NaAg2TiF7 (Cm)

NaAg2TiF7 was modelled from Ag3TiF7 (R3m) by replacing 33.3% of the Ag by Na in an ordered pattern.

We optimised the atoms and lattice with plane-wave PBEsol in our DFT code, keeping the symmetry. We then ran G0W0@r2SCAN (VASP) and local-orbital LDA+U (SIESTA; U = 2.5 eV on Ti 3d) on the result.

Computing times, on virtual CPUs of a shared AMD EPYC server
Method | k-points | One run
PBEsol (our DFT code) | 5×5×5 | 49 s on 1 CPU
LDA+U (SIESTA) | 5×5×5 | not given
r2SCAN (our DFT code) | 5×5×5 | 40 s on 1 CPU
TASK (VASP) | 5×5×5 | not given
DD-RSH-CAM (VASP) | 3×3×3 | not given
HSE06 (VASP) | 3×3×3 | not given
G0W0@r2SCAN (VASP) | 3×3×3 | not given
evGW@r2SCAN (VASP) | 2×2×2 | not given
G0W0+BSE (VASP) | 5×5×5 | not given
One run is the wall time to compute the 11-atom cell from scratch, at fixed geometry with those k-points, plus any analysis of its bands, orbitals and charges, which differs between methods. One run of DD-RSH-CAM (VASP) leaves out the run for its permittivity. The time of a method with +BSE in its name includes its semilocal bands and screening, but not the run whose gap it borrows.

The G0W0@r2SCAN gap is rough, as its basis and k-mesh aren't fully converged.

Property | Method and value
Band gap (eV) | PBEsol gives 1.83, G0W0@r2SCAN gives 4.65, LDA+U gives 1.78
Formation energy (eV/atom) | PBEsol gives −2.357
Volume per atom (Å³) | PBEsol gives 13.05
Mean static permittivity | PBEsol gives 11.1
Bulk modulus (GPa) | PBEsol gives 42

In PBEsol the gap is indirect; the valence edge is mainly Ag d and F p. evGW@r2SCAN tends to overestimate gaps. The self-consistent evGW@r2SCAN in the program VASP gives a band gap of 6.23 eV. The hybrid DD-RSH-CAM in the program VASP disagrees on the band gap, giving 6.65 eV. TASK in the program GPAW has no result, as it didn't converge within the allowed steps. Excitons were added by the Bethe-Salpeter equation (G0W0+BSE, in VASP), on r2SCAN bands moved rigidly to the gap of G0W0@r2SCAN. In tests, such excitons' binding energies lay 10 to 90% above those of published calculations. The ions are held still. In a polar crystal their screening weakens the real binding, at times severalfold if it is well under 1 eV. The equation's k-mesh and limited bands can put its refractive index 5% off, or 10% near the absorption edge. Too narrow a borrowed gap puts the excitons too low by as much, and an index too high. In G0W0+BSE, the lowest direct exciton's binding energy is 1.55 eV, the lowest bright exciton's energy is 3.21 eV and the mean refractive index at 589 nm is 1.73. The binding energy counts from the smallest direct gap, and that exciton is bright.

At 0 K, PBEsol finds no imaginary vibration at the zone centre, though r2SCAN in our DFT code finds almost no stiffness against one strain.

The crystal is monoclinic (Cm). Its primitive cell in POSCAR format:
NaAg2TiF7
1.0
3.4316 3.2066 2.2619
0 3.0868 -4.3443
-3.4316 3.2066 2.2619
F Ti Na Ag
7 1 1 2
Direct
0.4244 0.4222 0.4244
0.8704 0.5744 0.8704
0.8888 0.878 0.491
0.491 0.878 0.8888
0.4369 0.8638 0.4369
0.4224 0.4167 0.8776
0.8776 0.4167 0.4224
0.6249 0.6324 0.6249
0.1784 0.6594 0.1784
0.1251 0.1524 0.7067
0.7067 0.1524 0.1251